Relaxed structures: Ag3TiF7

In Ag3TiF7, a fraction x of the Ag atoms was replaced by Na. Every composition used one cell of 11 atoms with 3 of these sites, and the atoms and the lattice relaxed.

Ag3TiF7 (R3m), relaxed in PBEsol:
{"group": "R3m", "cell": {"a": 7.183, "c": 9.621}, "sites": [["Ag", "9b", 0.0623, 0.5312, 0.667], ["F", "3a", 0, 0, 0.4233], ["F", "9b", 0.0959, 0.548, 0.4253], ["F", "9b", 0.183, 0.366, 0.2418], ["Ti", "3a", 0, 0, 0.6208]]}

NaAg2TiF7 (Cm), relaxed in r2SCAN:
{"group": "Cm", "cell": {"a": 7.812, "b": 6.821, "c": 5.362, "beta": 90.53}, "sites": [["Ag", "4b", 0.4184, 0.2879, 0.8555], ["F", "2a", 0.3752, 0.5, 0.3837], ["F", "2a", 0.4271, 0, 0.5767], ["F", "2a", 0.4292, 0, 0.1397], ["F", "4b", 0.1633, 0.2811, 0.5896], ["F", "4b", 0.1749, 0.2915, 0.1239], ["Na", "2a", 0.177, 0, 0.3529], ["Ti", "2a", 0.1251, 0.5, 0.3623]]}

Na3TiF7 (R3m), unstable to distortion according to a learned potential, relaxed in r2SCAN:
{"group": "R3m", "cell": {"a": 7.179, "c": 9.399}, "sites": [["F", "3a", 0, 0, 0.4235], ["F", "9b", 0.0897, 0.5449, 0.4264], ["F", "9b", 0.1822, 0.3644, 0.2413], ["Na", "9b", 0.1713, 0.3426, 0.9966], ["Ti", "3a", 0, 0, 0.6301]]}
